Computed properties of BaY2PtO5 (Immm)

BaY2PtO5 was derived from BaY2NiO5 (Immm) by replacing Ni by Pt.

Method
PBEsol: plane-wave DFT (VASP), gave the structure
PET-OMat-S: machine-learned potential, relaxed for itself

Computing times, on virtual CPUs of a shared server
Method | k-points | Work | Runs | Total CPU time
PBEsol (VASP) | 9×9×9 | 4 cells of 9 atoms, relaxed | 33 | 7 h
r2SCAN (VASP) | 9×9×9 | 2 cells of 9 atoms, fixed geometry | 10 | 3.5 h
PET-OMat-S | n/a | 4 cells of 9 atoms, relaxed, some with phonons and elastic constants | 82 | 0.6 min
This crystal was computed as one of a series. A total includes any relaxation, mostly from another method's geometry, and further runs for band edges, spin states, other properties or references, whose cells and meshes can differ.

A machine-learned potential finds that this structure, once disturbed, distorts and gains at least 175 meV per atom. The density of states is a broadened average over interpolated bands, and can be 20% or more from the value at the Fermi level itself.

Structure
data_BaY2PtO5
_symmetry_space_group_name_H-M 'Immm'
_symmetry_Int_Tables_number 71
_cell_length_a 3.88
_cell_length_b 5.682
_cell_length_c 11.889
_cell_angle_alpha 90
_cell_angle_beta 90
_cell_angle_gamma 90
loop_
_atom_site_label
_atom_site_fract_x
_atom_site_fract_y
_atom_site_fract_z
O1 0 0.2579 0.3403
O2 0 0 0
Pt1 0.5 0 0
Y1 0 0 0.2033
Ba1 0 0.5 0

Properties
Method | Formation energy (eV/atom) | Volume per atom (Å³) | Density of states at E_F (states/eV per atom)
PBEsol | −2.475 | 14.56 | 0.46
PET-OMat-S | n/a | 15.25 | n/a

It has no band gap in PBEsol, and the states at the Fermi level are mainly Pt d and O p.

Stability
At 0 K, PET-OMat-S finds it unstable against strain.